Relaxed structures: Ti2GeO6

In Ti2GeO6, one Ti atom in 8 was replaced by Sb, Hf or Bi. All runs used one cell of 36 atoms, in which the atoms and the lattice relaxed.

Ti2GeO6 (P42/mnm), relaxed in r2SCAN:
{"group": "P4_2/mnm", "cell": {"a": 4.534, "c": 8.806}, "sites": [["Ge", "2a", 0, 0, 0], ["O", "4f", 0.2003, 0.7997, 0.5], ["O", "8j", 0.1923, 0.8077, 0.1615], ["Ti", "4e", 0, 0, 0.3345]]}

Ti2GeO6 (P42/mnm), relaxed in HSEsol:
{"group": "P4_2/mnm", "cell": {"a": 4.488, "c": 8.733}, "sites": [["Ge", "2a", 0, 0, 0], ["O", "4f", 0.1997, 0.8003, 0.5], ["O", "8j", 0.1925, 0.8075, 0.1617], ["Ti", "4e", 0, 0, 0.3345]]}

Sb substituting for Ti in Ti2GeO6 (P42/mnm), 1 in 8, spin-polarized, relaxed in r2SCAN:
36
Lattice="-4.5532 4.5532 0 -4.5344 -4.5344 0 4.5438 -0.0094 8.8704" pbc="T T T"
O -5.898 -1.344 0.015
Ge -4.544 0.009 0.046
O -3.19 1.363 0.015
Ti -2.267 -2.267 1.391
O -3.663 -0.871 1.447
O -5.424 0.89 1.447
O -0.874 0.874 1.42
Ti -2.277 2.277 1.449
O -3.679 3.679 1.42
O -3.131 -3.131 2.99
O -5.943 -1.39 2.996
O -1.403 -1.403 2.99
Ti -4.544 0.009 2.978
Sb 0 0 2.97
O -3.144 1.409 2.996
O -3.62 -0.914 4.434
O -5.467 0.933 4.434
Ge -2.277 2.277 4.424
Ge -2.267 -2.267 4.463
O 0.916 -0.916 4.456
O -0.916 0.916 4.456
O -1.389 -1.389 5.878
Ti -4.544 0.009 5.877
O -3.145 1.408 5.855
O 1.389 1.389 5.878
O -1.408 3.145 5.855
Ti 0 0 6.016
O -0.871 -3.663 7.421
Ti -2.267 -2.267 7.407
O -3.663 -0.871 7.421
Ti -2.277 2.277 7.379
O 0.878 -0.878 7.464
O -0.878 0.878 7.464
Ge -4.544 0.009 8.809
O -3.2 1.353 8.853
O -1.353 3.2 8.853

Sb substituting for Ti in Ti2GeO6 (P42/mnm), 1 in 8, spin-polarized, relaxed in PBEsol:
36
Lattice="-4.556 4.556 0 -4.5393 -4.5393 0 4.5477 -0.0083 8.8677" pbc="T T T"
O -5.907 -1.351 0.014
Ge -4.548 0.008 0.048
O -3.188 1.368 0.014
Ti -2.27 -2.27 1.386
O -0.879 0.879 1.412
Ti -2.278 2.278 1.446
O -3.677 3.677 1.412
O -3.664 -0.875 1.458
O -5.431 0.892 1.458
O -3.13 -3.13 2.978
O -5.948 -1.392 2.986
O -1.41 -1.41 2.978
Ti -4.548 0.008 2.978
Sb 0 0 2.968
O -3.148 1.408 2.986
O -3.629 -0.911 4.434
O -5.467 0.927 4.434
Ge -2.278 2.278 4.422
Ge -2.27 -2.27 4.468
O 0.914 -0.914 4.469
O -0.914 0.914 4.469
O -1.389 -1.389 5.889
Ti -4.548 0.008 5.871
O -3.149 1.407 5.864
O 1.389 1.389 5.889
O -1.407 3.149 5.864
Ti 0 0 6.019
O -0.874 -3.665 7.407
Ti -2.27 -2.27 7.407
O -3.665 -0.874 7.407
Ti -2.278 2.278 7.372
O 0.882 -0.882 7.456
O -0.882 0.882 7.456
Ge -4.548 0.008 8.799
O -3.194 1.362 8.85
O -1.362 3.194 8.85

Hf substituting for Ti in Ti2GeO6 (P42/mnm), 1 in 8, relaxed in r2SCAN:
36
Lattice="-4.5475 4.5475 0 -4.5667 -4.5667 0 4.5571 0.0096 8.8727" pbc="T T T"
Ge -4.557 -0.01 0.015
O -0.897 0.897 1.328
O -3.651 3.651 1.328
Ti -2.283 -2.283 1.44
O -3.686 -0.881 1.439
O -5.429 0.862 1.439
Ti -2.274 2.274 1.442
O -3.126 -3.126 3.01
O -5.971 -1.423 3.006
O -1.44 -1.44 3.01
Ti -4.557 -0.01 2.972
Hf 0 0 2.955
O -3.143 1.404 3.006
O -3.651 -0.916 4.434
O -5.463 0.897 4.434
Ge -2.283 -2.283 4.45
O 0.937 -0.937 4.537
O -0.937 0.937 4.537
Ge -2.274 2.274 4.463
O -1.409 -1.409 5.873
Ti -4.557 -0.01 5.891
O -3.156 1.391 5.897
O 1.409 1.409 5.873
O -1.391 3.156 5.897
Ti 0 0 5.958
O -0.884 -3.683 7.414
Ti -2.283 -2.283 7.402
O -3.683 -0.884 7.414
Ti -2.274 2.274 7.393
O 0.873 -0.873 7.464
O -0.873 0.873 7.464
Ge -4.557 -0.01 8.814
O 1.363 -3.185 8.871
O -1.367 -1.367 8.856
O 3.185 -1.363 8.871
O 1.367 1.367 8.856

Hf substituting for Ti in Ti2GeO6 (P42/mnm), 1 in 8, relaxed in PBEsol:
36
Lattice="-4.5505 4.5505 0 -4.5687 -4.5687 0 4.5596 0.0091 8.8622" pbc="T T T"
O -3.191 -3.191 0
O -1.377 -1.377 0
Ge -4.56 -0.009 0.016
O -0.9 0.9 1.33
O -3.65 3.65 1.33
Ti -2.284 -2.284 1.435
O -3.686 -0.883 1.445
O -5.434 0.865 1.445
Ti -2.275 2.275 1.441
Hf 0 0 2.95
O -3.129 -3.129 3.001
O -5.972 -1.422 2.996
O -1.44 -1.44 3.001
Ti -4.56 -0.009 2.969
O -3.147 1.404 2.996
Ge -2.284 -2.284 4.447
O -3.657 -0.911 4.428
O -5.462 0.893 4.428
O 0.932 -0.932 4.535
O -0.932 0.932 4.535
Ge -2.275 2.275 4.456
O -1.408 -1.408 5.874
Ti -4.56 -0.009 5.881
Ti 0 0 5.95
O -3.16 1.39 5.896
O 1.408 1.408 5.874
O -1.39 3.16 5.896
O -0.886 -3.682 7.396
Ti -2.284 -2.284 7.395
O -3.682 -0.886 7.396
Ti -2.275 2.275 7.384
O 0.876 -0.876 7.45
O -0.876 0.876 7.45
O -1.373 -1.373 8.846
Ge -4.56 -0.009 8.8
O 1.373 1.373 8.846

Hf substituting for Ti in Ti2GeO6 (P42/mnm), 1 in 8, relaxed in HSEsol:
36
Lattice="-4.503 4.503 0 -4.5229 -4.5229 0 4.5129 0.01 8.8018" pbc="T T T"
Ge -4.513 -0.01 0.016
O -0.891 0.891 1.312
O -3.612 3.612 1.312
Ti -2.261 -2.261 1.428
O -3.65 -0.873 1.43
O -5.376 0.853 1.43
Ti -2.251 2.251 1.43
Ti -4.513 -0.01 2.948
Hf 0 0 2.93
O -3.094 -3.094 2.983
O -5.913 -1.41 2.981
O -1.429 -1.429 2.983
O -3.113 1.39 2.981
Ge -2.261 -2.261 4.417
O -3.619 -0.904 4.398
O -5.407 0.884 4.398
Ge -2.251 2.251 4.429
O 0.926 -0.926 4.508
O -0.926 0.926 4.508
O -1.395 -1.395 5.829
Ti -4.513 -0.01 5.843
O 1.395 1.395 5.829
Ti 0 0 5.912
O -3.127 1.376 5.853
O -1.376 3.127 5.853
Ti -2.261 -2.261 7.343
Ti -2.251 2.251 7.335
O -0.877 -3.646 7.35
O -3.646 -0.877 7.35
O 0.866 -0.866 7.404
O -0.866 0.866 7.404
Ge -4.513 -0.01 8.74
O -1.357 -1.357 8.785
O -3.151 1.352 8.8
O 1.357 1.357 8.785
O -1.352 3.151 8.8

Hf substituting for Ti in Ti2GeO6 (P42/mnm), 1 in 8, relaxed in HSE06:
36
Lattice="-4.5366 4.5366 0 -4.5572 -4.5572 0 4.5469 0.0103 8.8484" pbc="T T T"
Ge -4.547 -0.01 0.016
O -0.896 0.896 1.321
O -3.641 3.641 1.321
Ti -2.279 -2.279 1.434
O -3.679 -0.878 1.437
O -5.415 0.858 1.437
Ti -2.268 2.268 1.435
Hf 0 0 2.947
O -3.117 -3.117 2.999
O -5.959 -1.422 2.996
O -1.44 -1.44 2.999
Ti -4.547 -0.01 2.965
O -3.135 1.402 2.996
Ge -2.279 -2.279 4.439
O -3.649 -0.908 4.421
O -5.445 0.888 4.421
O 0.931 -0.931 4.532
O -0.931 0.931 4.532
Ge -2.268 2.268 4.452
O -1.408 -1.408 5.86
Ti -4.547 -0.01 5.874
Ti 0 0 5.942
O -3.148 1.388 5.885
O 1.408 1.408 5.86
O -1.388 3.148 5.885
O -0.882 -3.676 7.389
Ti -2.279 -2.279 7.381
O -3.676 -0.882 7.389
O 0.87 -0.87 7.443
O -0.87 0.87 7.443
Ti -2.268 2.268 7.373
O 1.365 -3.172 8.847
O -1.37 -1.37 8.831
O 3.172 -1.365 8.847
Ge -4.547 -0.01 8.788
O 1.37 1.37 8.831

Bi substituting for Ti in Ti2GeO6 (P42/mnm), 1 in 8, spin-polarized, relaxed in r2SCAN:
36
Lattice="-4.5601 4.5601 0 -4.5876 -4.5876 0 4.5738 0.0138 8.9536" pbc="T T T"
Ge -4.574 -0.014 0.026
O -0.921 0.921 1.243
O -3.639 3.639 1.243
Ti -2.294 -2.294 1.388
Ti -2.28 2.28 1.448
O -3.705 -0.883 1.455
O -5.443 0.855 1.455
O -3.093 -3.093 3.03
O -1.495 -1.495 3.03
O -6.001 -1.441 3.037
Ti -4.574 -0.014 2.998
Bi 0 0 2.981
O -3.147 1.413 3.037
Ge -2.294 -2.294 4.534
O -3.669 -0.918 4.475
O -5.478 0.891 4.475
Ge -2.28 2.28 4.51
O 0.967 -0.967 4.691
O -0.967 0.967 4.691
O -1.418 -1.418 5.935
Ti -4.574 -0.014 5.931
O 1.418 1.418 5.935
O -3.171 1.389 5.971
O -1.389 3.171 5.971
Ti 0 0 6.055
Ti -2.28 2.28 7.433
O -0.891 -3.697 7.457
Ti -2.294 -2.294 7.484
O -3.697 -0.891 7.457
O 0.877 -0.877 7.558
O -0.877 0.877 7.558
Ge -4.574 -0.014 8.843
O -1.374 -1.374 8.922
O -3.195 1.365 8.946
O 1.374 1.374 8.922
O -1.365 3.195 8.946

Bi substituting for Ti in Ti2GeO6 (P42/mnm), 1 in 8, spin-polarized, relaxed in PBEsol:
36
Lattice="-4.5634 4.5634 0 -4.59 -4.59 0 4.5767 0.0133 8.9469" pbc="T T T"
Ge -4.577 -0.013 0.029
O -0.925 0.925 1.241
O -3.639 3.639 1.241
Ti -2.295 -2.295 1.378
Ti -2.282 2.282 1.448
O -3.706 -0.884 1.463
O -5.448 0.858 1.463
O -3.091 -3.091 3.021
O -1.499 -1.499 3.021
O -6.003 -1.44 3.027
Ti -4.577 -0.013 2.996
Bi 0 0 2.977
O -3.15 1.413 3.027
Ge -2.295 -2.295 4.537
O -3.677 -0.913 4.47
O -5.477 0.887 4.47
Ge -2.282 2.282 4.503
O 0.965 -0.965 4.698
O -0.965 0.965 4.698
O -1.417 -1.417 5.94
Ti -4.577 -0.013 5.923
O 1.417 1.417 5.94
O -3.175 1.388 5.974
O -1.388 3.175 5.974
Ti 0 0 6.053
O -0.893 -3.697 7.441
O -3.697 -0.893 7.441
Ti -2.282 2.282 7.423
Ti -2.295 -2.295 7.482
O 0.88 -0.88 7.549
O -0.88 0.88 7.549
Ge -4.577 -0.013 8.83
O -1.38 -1.38 8.915
O -3.193 1.37 8.94
O 1.38 1.38 8.915
O -1.37 3.193 8.94
